Relaxed structures: Pd2CuIn

The amount of Li in Pd2CuIn was varied, by putting it in place of one Pd atom (next to 3 In and 9 Pd) in cells of 36, 16 and 8 atoms. In each cell the atoms and the lattice relaxed.

Pd2CuIn (P3m1), relaxed in LDA (Quantum ESPRESSO):
{"group": "P3m1", "cell": {"a": 2.87, "c": 8.391}, "sites": [["Cu", "1b", "1/3", "2/3", 0.257], ["In", "1a", 0, 0, 0.006], ["Pd", "1a", 0, 0, 0.488], ["Pd", "1c", "2/3", "1/3", 0.7491]]}

Pd2CuIn (P3m1), relaxed in r2SCAN+SOC (our DFT code):
{"group": "P3m1", "cell": {"a": 2.936, "c": 8.505}, "sites": [["Cu", "1b", "1/3", "2/3", 0.2576], ["In", "1a", 0, 0, 0.005], ["Pd", "1a", 0, 0, 0.4875], ["Pd", "1c", "2/3", "1/3", 0.7498]]}

Pd2CuIn (P3m1), relaxed in HSE06 (our DFT code):
{"group": "P3m1", "cell": {"a": 2.96, "c": 8.513}, "sites": [["Cu", "1b", "1/3", "2/3", 0.258], ["In", "1a", 0, 0, 0.0017], ["Pd", "1a", 0, 0, 0.4885], ["Pd", "1c", "2/3", "1/3", 0.7517]]}

Li substituting for Pd (next to 3 In and 9 Pd) in Pd2CuIn (P3m1), 5.56% Li, relaxed in r2SCAN (our DFT code):
{"group": "R3m", "cell": {"a": 8.813, "c": 25.523}, "sites": [["Cu", "9b", 0.0959, 0.548, 0.1981], ["Cu", "9b", 0.1043, 0.2085, 0.8636], ["Cu", "9b", 0.1085, 0.217, 0.1972], ["In", "9b", 0.2211, 0.1105, 0.4481], ["In", "9b", 0.2216, 0.4432, 0.78], ["In", "9b", 0.2221, 0.4443, 0.4445], ["Li", "3a", 0, 0, 0.3484], ["Pd", "3a", 0, 0, 0.0295], ["Pd", "3a", 0, 0, 0.6931], ["Pd", "9b", 0.2192, 0.4384, 0.9395], ["Pd", "9b", 0.2206, 0.1103, 0.9424], ["Pd", "9b", 0.2211, 0.4421, 0.2731], ["Pd", "18c", 0.004, 0.336, 0.0282]]}

Li substituting for Pd (next to 3 In and 9 Pd) in Pd2CuIn (P3m1), 5.56% Li, relaxed in PBEsol (our DFT code):
{"group": "R3m", "cell": {"a": 8.7, "c": 25.519}, "sites": [["Cu", "9b", 0.2133, 0.1066, 0.1364], ["Cu", "9b", 0.2196, 0.4392, 0.1353], ["Cu", "9b", 0.2214, 0.1107, 0.8028], ["In", "9b", 0.1105, 0.5552, 0.5534], ["In", "9b", 0.1105, 0.2211, 0.5532], ["In", "9b", 0.1106, 0.5553, 0.888], ["Li", "3a", 0, 0, 0.6506], ["Pd", "3a", 0, 0, 0.3064], ["Pd", "3a", 0, 0, 0.9715], ["Pd", "9b", 0.1071, 0.5535, 0.3933], ["Pd", "9b", 0.1089, 0.5544, 0.059], ["Pd", "9b", 0.1109, 0.2219, 0.0581], ["Pd", "18c", 0.0008, 0.3317, 0.6389]]}

Li substituting for Pd (next to 3 In and 9 Pd) in Pd2CuIn (P3m1), 5.56% Li, relaxed in r2SCAN+SOC (our DFT code):
{"group": "R3m", "cell": {"a": 8.808, "c": 25.54}, "sites": [["Cu", "9b", 0.0953, 0.5477, 0.1981], ["Cu", "9b", 0.1044, 0.2088, 0.8636], ["Cu", "9b", 0.1084, 0.2169, 0.1972], ["In", "9b", 0.221, 0.1105, 0.4481], ["In", "9b", 0.2216, 0.4432, 0.7799], ["In", "9b", 0.2222, 0.4443, 0.4445], ["Li", "3a", 0, 0, 0.3486], ["Pd", "3a", 0, 0, 0.0295], ["Pd", "3a", 0, 0, 0.6931], ["Pd", "9b", 0.2193, 0.4387, 0.9395], ["Pd", "9b", 0.2205, 0.1103, 0.9425], ["Pd", "9b", 0.2211, 0.4422, 0.2731], ["Pd", "18c", 0.004, 0.3361, 0.0282]]}

Li substituting for Pd (next to 3 In and 9 Pd) in Pd2CuIn (P3m1), 5.56% Li, relaxed in HSE06 (our DFT code):
{"group": "R3m", "cell": {"a": 8.872, "c": 25.608}, "sites": [["Cu", "9b", 0.1046, 0.5523, 0.1983], ["Cu", "9b", 0.1059, 0.2117, 0.8637], ["Cu", "9b", 0.1104, 0.2207, 0.1974], ["In", "9b", 0.2212, 0.1106, 0.4464], ["In", "9b", 0.2219, 0.4437, 0.779], ["In", "9b", 0.2221, 0.4442, 0.4445], ["Li", "3a", 0, 0, 0.3466], ["Pd", "3a", 0, 0, 0.0295], ["Pd", "3a", 0, 0, 0.6946], ["Pd", "9b", 0.2193, 0.4385, 0.9399], ["Pd", "9b", 0.2212, 0.4424, 0.2743], ["Pd", "9b", 0.2218, 0.1109, 0.9422], ["Pd", "18c", 0.0036, 0.3358, 0.0288]]}

Li substituting for Pd (next to 3 In and 9 Pd) in Pd2CuIn (P3m1), 12.5% Li, relaxed in r2SCAN (our DFT code):
{"group": "P3m1", "cell": {"a": 5.879, "c": 8.52}, "sites": [["Cu", "1b", "1/3", "2/3", 0.2578], ["Cu", "3d", 0.3651, 0.1825, 0.2614], ["In", "1c", "2/3", "1/3", 0.9931], ["In", "3d", 0.1658, 0.3315, 0.0123], ["Li", "1a", 0, 0, 0.7156], ["Pd", "1c", "2/3", "1/3", 0.5019], ["Pd", "3d", 0.0097, 0.5048, 0.7517], ["Pd", "3d", 0.1668, 0.3337, 0.4851]]}

Li substituting for Pd (next to 3 In and 9 Pd) in Pd2CuIn (P3m1), 12.5% Li, relaxed in PBEsol (our DFT code):
{"group": "P3m1", "cell": {"a": 5.793, "c": 8.535}, "sites": [["Cu", "1b", "1/3", "2/3", 0.2576], ["Cu", "3d", 0.3557, 0.1779, 0.2611], ["In", "1c", "2/3", "1/3", 0.997], ["In", "3d", 0.1659, 0.3318, 0.0099], ["Li", "1a", 0, 0, 0.7181], ["Pd", "1c", "2/3", "1/3", 0.4996], ["Pd", "3d", 0.006, 0.503, 0.7506], ["Pd", "3d", 0.1674, 0.3348, 0.4876]]}

Li substituting for Pd (next to 3 In and 9 Pd) in Pd2CuIn (P3m1), 12.5% Li, relaxed in r2SCAN+SOC (our DFT code):
{"group": "P3m1", "cell": {"a": 5.875, "c": 8.525}, "sites": [["Cu", "1b", "1/3", "2/3", 0.2578], ["Cu", "3d", 0.3645, 0.1822, 0.2613], ["In", "1c", "2/3", "1/3", 0.9934], ["In", "3d", 0.1658, 0.3316, 0.0121], ["Li", "1a", 0, 0, 0.7159], ["Pd", "1c", "2/3", "1/3", 0.5018], ["Pd", "3d", 0.0094, 0.5047, 0.7517], ["Pd", "3d", 0.1668, 0.3337, 0.4852]]}

Li substituting for Pd (next to 3 In and 9 Pd) in Pd2CuIn (P3m1), 12.5% Li, relaxed in HSE06 (our DFT code):
{"group": "P3m1", "cell": {"a": 5.913, "c": 8.553}, "sites": [["Cu", "1b", "1/3", "2/3", 0.2579], ["Cu", "3d", 0.3552, 0.1776, 0.262], ["In", "1c", "2/3", "1/3", 0.9959], ["In", "3d", 0.1659, 0.3318, 0.0081], ["Li", "1a", 0, 0, 0.7105], ["Pd", "1c", "2/3", "1/3", 0.5004], ["Pd", "3d", 0.0064, 0.5032, 0.7539], ["Pd", "3d", 0.1681, 0.3362, 0.4878]]}

Li substituting for Pd (next to 3 In and 9 Pd) in Pd2CuIn (P3m1), 25% Li, relaxed in r2SCAN (our DFT code):
8
Lattice="2.9488 0 0 -1.4744 2.5538 0 0 0 17.086" pbc="T T T"
In 0 0 0.066
Cu 0 1.703 2.204
Pd 0 0 4.169
Li 1.474 0.851 6.129
In 0 0 8.643
Cu 0 1.703 10.827
Pd 0 0 12.767
Pd 1.474 0.851 14.995

Li substituting for Pd (next to 3 In and 9 Pd) in Pd2CuIn (P3m1), 25% Li, relaxed in PBEsol (our DFT code):
8
Lattice="2.9125 0 0 -1.4563 2.5223 0 0 0 17.0755" pbc="T T T"
In 0 0 0.063
Cu 0 1.682 2.198
Pd 0 0 4.17
Li 1.456 0.841 6.144
In 0 0 8.634
Cu 0 1.682 10.817
Pd 0 0 12.766
Pd 1.456 0.841 14.973

Li substituting for Pd (next to 3 In and 9 Pd) in Pd2CuIn (P3m1), 25% Li, relaxed in LDA (Quantum ESPRESSO):
8
Lattice="2.8776 0 0 -1.4388 2.4921 0 0 0 16.8053" pbc="T T T"
In 0 0 0.078
Cu 0 1.661 2.175
Pd 0 0 4.125
Li 1.439 0.831 6.056
In 0 0 8.476
Cu 0 1.661 10.621
Pd 0 0 12.549
Pd 1.439 0.831 14.737

Li substituting for Pd (next to 3 In and 9 Pd) in Pd2CuIn (P3m1), 25% Li, relaxed in r2SCAN+SOC (our DFT code):
8
Lattice="2.9478 0 0 -1.4739 2.5529 0 0 0 17.085" pbc="T T T"
In 0 0 0.067
Cu 0 1.702 2.204
Pd 0 0 4.17
Li 1.474 0.851 6.133
In 0 0 8.64
Cu 0 1.702 10.824
Pd 0 0 12.766
Pd 1.474 0.851 14.994

Li substituting for Pd (next to 3 In and 9 Pd) in Pd2CuIn (P3m1), 25% Li, relaxed in HSE06 (our DFT code):
8
Lattice="2.9759 0 0 -1.4879 2.5772 0 0 0 17.0801" pbc="T T T"
In 0 0 0.048
Cu 0 1.718 2.211
Pd 0 0 4.193
Li 1.488 0.859 6.121
In 0 0 8.61
Cu 0 1.718 10.819
Pd 0 0 12.771
Pd 1.488 0.859 15.009
